Triclinic Ba2Sr2Ca3 from first principles

The starting structure is a calculated one from the Alexandria database (agm003303863).

r2SCAN: meta-GGA DFT (our DFT code), gave the structure
HSE06: hybrid DFT (our DFT code), at the r2SCAN geometry
PBEsol: plane-wave DFT (our DFT code), relaxed for itself
PET-OMAD-S: machine-learned potential, relaxed for itself

Computing times, on virtual CPUs of a shared AMD EPYC server
Method | k-points | One run
r2SCAN (our DFT code) | 10×5×5 | 2.6 min on 2 CPUs
r2SCAN (VASP) | 10×5×5 | not given
PBEsol (our DFT code) | 10×5×5 | 82 s on 2 CPUs
r2SCAN-L (VASP) | 10×5×5 | not given
r2SCAN+SOC (our DFT code) | 10×5×5 | 1.9 min on 6 CPUs
HSE06 (our DFT code) | 10×5×5 | 88 s on 12 CPUs
PET-OMAD-S | n/a | under 1 s on 1 CPU
One run is the wall time to compute the 7-atom cell from scratch, at fixed geometry with those k-points, plus any analysis of its bands, orbitals and charges, which differs between methods.

HSE06 tends to make a metal's bands too wide and its moments too large, so a GGA is often nearer to measurement. The density of states is a broadened average over interpolated bands, and can be 20% or more from the value at the Fermi level itself.

Triclinic, P-1 (No. 2), with a = 4.071 Å, b = 10.136 Å, c = 10.306 Å, α = 117.8°, β = 94.7°, γ = 99.8°
Ca 1a (0, 0, 0), 2i (0.524, 0.4242, 0.2844)
Sr 2i (0.864, 0.1587, 0.4289)
Ba 2i (0.273, 0.7191, 0.1400)

Property | r2SCAN | HSE06 | PBEsol | PET-OMAD-S
Formation energy (eV/atom) | 0.031 | n/a | 0.023 | 0.028
Volume per atom (Å³) | 52.07 | n/a | 47.89 | 47.71
Bulk modulus (GPa) | n/a | n/a | 13 | 12
Density of states at E_F (states/eV per atom) | 1.25 | 1.05 | 1.22 | n/a
Shear modulus (GPa) | n/a | n/a | 7 | 7
Debye temperature from elasticity (K) | n/a | n/a | 141 | 147
Highest phonon at Γ (cm⁻¹) | n/a | n/a | 125 | 126

It has no band gap in r2SCAN. It has none in HSE06 either.

At 0 K, PBEsol finds no imaginary vibration at the zone centre. In r2SCAN it is unstable against its elements.